Relaxed structures: ScZnRhO4

In ScZnRhO4, a fraction x of the Sc atoms was replaced by In. Every composition used one cell of 14 atoms with 2 of these sites, and the atoms and the lattice relaxed.

ScZnRhO4 (Imma), relaxed in HSE06 (our DFT code):
{"group": "Imma", "cell": {"a": 6.104, "b": 6.153, "c": 8.436}, "sites": [["O", "8h", 0, 0.0254, 0.2496], ["O", "8i", 0.2299, 0.25, 0.0067], ["Rh", "4c", 0.25, 0.25, 0.25], ["Sc", "4a", 0, 0, 0], ["Zn", "4e", 0, 0.25, 0.6176]]}

ScZnRhO4 (Imma), relaxed in vdW-DF2 (VASP):
{"group": "Imma", "cell": {"a": 6.298, "b": 6.303, "c": 8.708}, "sites": [["O", "8h", 0, 0.0218, 0.2472], ["O", "8i", 0.2285, 0.25, 0.0047], ["Rh", "4c", 0.25, 0.25, 0.25], ["Sc", "4a", 0, 0, 0], ["Zn", "4e", 0, 0.25, 0.6164]]}

ScZnRhO4 (Imma), relaxed in HSEsol (our DFT code):
{"group": "Imma", "cell": {"a": 6.058, "b": 6.101, "c": 8.341}, "sites": [["O", "8h", 0, 0.0256, 0.2509], ["O", "8i", 0.2304, 0.25, 0.006], ["Rh", "4c", 0.25, 0.25, 0.25], ["Sc", "4a", 0, 0, 0], ["Zn", "4e", 0, 0.25, 0.6178]]}

ScZnRhO4 (Imma), relaxed in AM05 (SIESTA):
{"group": "Imma", "cell": {"a": 6.155, "b": 6.158, "c": 8.338}, "sites": [["O", "8h", 0, 0.0272, 0.2535], ["O", "8i", 0.2274, 0.25, 0.0034], ["Rh", "4c", 0.25, 0.25, 0.25], ["Sc", "4a", 0, 0, 0], ["Zn", "4e", 0, 0.25, 0.6139]]}

ScInZn2Rh2O8 (C2/m), relaxed in PBEsol (our DFT code):
{"group": "C2/m", "cell": {"a": 10.189, "b": 6.144, "c": 6.137, "beta": 123.49}, "sites": [["In", "2a", 0, 0, 0], ["O", "4i", 0.2479, 0.5, 0.72], ["O", "4i", 0.2495, 0.5, 0.2733], ["O", "8j", 0.009, 0.2372, 0.2648], ["Rh", "4f", 0.25, 0.25, 0.5], ["Sc", "2c", 0, 0, 0.5], ["Zn", "4i", 0.1159, 0.5, 0.8753]]}

ScInZn2Rh2O8 (C2/m), relaxed in r2SCAN (our DFT code):
{"group": "C2/m", "cell": {"a": 10.327, "b": 6.144, "c": 6.169, "beta": 124.16}, "sites": [["In", "2a", 0, 0, 0], ["O", "4i", 0.2489, 0.5, 0.7232], ["O", "4i", 0.2492, 0, 0.7273], ["O", "8j", 0.0085, 0.2365, 0.2637], ["Rh", "4f", 0.25, 0.25, 0.5], ["Sc", "2c", 0, 0, 0.5], ["Zn", "4i", 0.1174, 0.5, 0.8734]]}

ScInZn2Rh2O8 (C2/m), relaxed in vdW-DF2 (VASP):
{"group": "C2/m", "cell": {"a": 10.666, "b": 6.33, "c": 6.347, "beta": 124.06}, "sites": [["In", "2a", 0, 0, 0], ["O", "4i", 0.2456, 0, 0.7251], ["O", "4i", 0.2491, 0, 0.2751], ["O", "8j", 0.0089, 0.235, 0.266], ["Rh", "4f", 0.25, 0.25, 0.5], ["Sc", "2c", 0, 0, 0.5], ["Zn", "4i", 0.1166, 0.5, 0.8712]]}

ScInZn2Rh2O8 (C2/m), relaxed in r2SCAN+rVV10 (our DFT code):
{"group": "C2/m", "cell": {"a": 10.279, "b": 6.13, "c": 6.151, "beta": 124.11}, "sites": [["In", "2a", 0, 0, 0], ["O", "4i", 0.2484, 0.5, 0.723], ["O", "4i", 0.2497, 0, 0.7279], ["O", "8j", 0.0081, 0.2367, 0.2633], ["Rh", "4f", 0.25, 0.25, 0.5], ["Sc", "2c", 0, 0, 0.5], ["Zn", "4i", 0.1177, 0.5, 0.8745]]}

ScInZn2Rh2O8 (C2/m), relaxed in HSEsol (our DFT code):
{"group": "C2/m", "cell": {"a": 10.258, "b": 6.077, "c": 6.107, "beta": 124.28}, "sites": [["In", "2a", 0, 0, 0], ["O", "4i", 0.2486, 0, 0.7251], ["O", "4i", 0.2494, 0.5, 0.7219], ["O", "8j", 0.0103, 0.2367, 0.2652], ["Rh", "4f", 0.25, 0.25, 0.5], ["Sc", "2c", 0, 0, 0.5], ["Zn", "4i", 0.1181, 0.5, 0.873]]}

ScInZn2Rh2O8 (C2/m), relaxed in AM05 (SIESTA):
{"group": "C2/m", "cell": {"a": 10.224, "b": 6.171, "c": 6.164, "beta": 123.4}, "sites": [["In", "2a", 0, 0, 0], ["O", "4i", 0.2475, 0.5, 0.7184], ["O", "4i", 0.2498, 0.5, 0.2744], ["O", "8j", 0.0098, 0.2365, 0.2668], ["Rh", "4f", 0.25, 0.25, 0.5], ["Sc", "2c", 0, 0, 0.5], ["Zn", "4i", 0.115, 0.5, 0.8752]]}

InZnRhO4 (Imma), relaxed in PBEsol (our DFT code):
{"group": "Imma", "cell": {"a": 6.129, "b": 6.193, "c": 8.68}, "sites": [["In", "4a", 0, 0, 0], ["O", "8h", 0, 0.0263, 0.2507], ["O", "8i", 0.2415, 0.25, 0.0136], ["Rh", "4c", 0.25, 0.25, 0.25], ["Zn", "4e", 0, 0.25, 0.6186]]}

InZnRhO4 (Imma), relaxed in r2SCAN (our DFT code):
{"group": "Imma", "cell": {"a": 6.137, "b": 6.215, "c": 8.687}, "sites": [["In", "4a", 0, 0, 0], ["O", "8h", 0, 0.0242, 0.2501], ["O", "8i", 0.2402, 0.25, 0.0122], ["Rh", "4c", 0.25, 0.25, 0.25], ["Zn", "4e", 0, 0.25, 0.6191]]}

InZnRhO4 (Imma), relaxed in r2SCAN+rVV10 (our DFT code):
{"group": "Imma", "cell": {"a": 6.118, "b": 6.197, "c": 8.658}, "sites": [["In", "4a", 0, 0, 0], ["O", "8h", 0, 0.0238, 0.2505], ["O", "8i", 0.2405, 0.25, 0.0119], ["Rh", "4c", 0.25, 0.25, 0.25], ["Zn", "4e", 0, 0.25, 0.6196]]}

InZnRhO4 (Imma), relaxed in HSEsol (our DFT code):
{"group": "Imma", "cell": {"a": 6.072, "b": 6.151, "c": 8.605}, "sites": [["In", "4a", 0, 0, 0], ["O", "8h", 0, 0.0261, 0.2498], ["O", "8i", 0.2401, 0.25, 0.0138], ["Rh", "4c", 0.25, 0.25, 0.25], ["Zn", "4e", 0, 0.25, 0.6193]]}
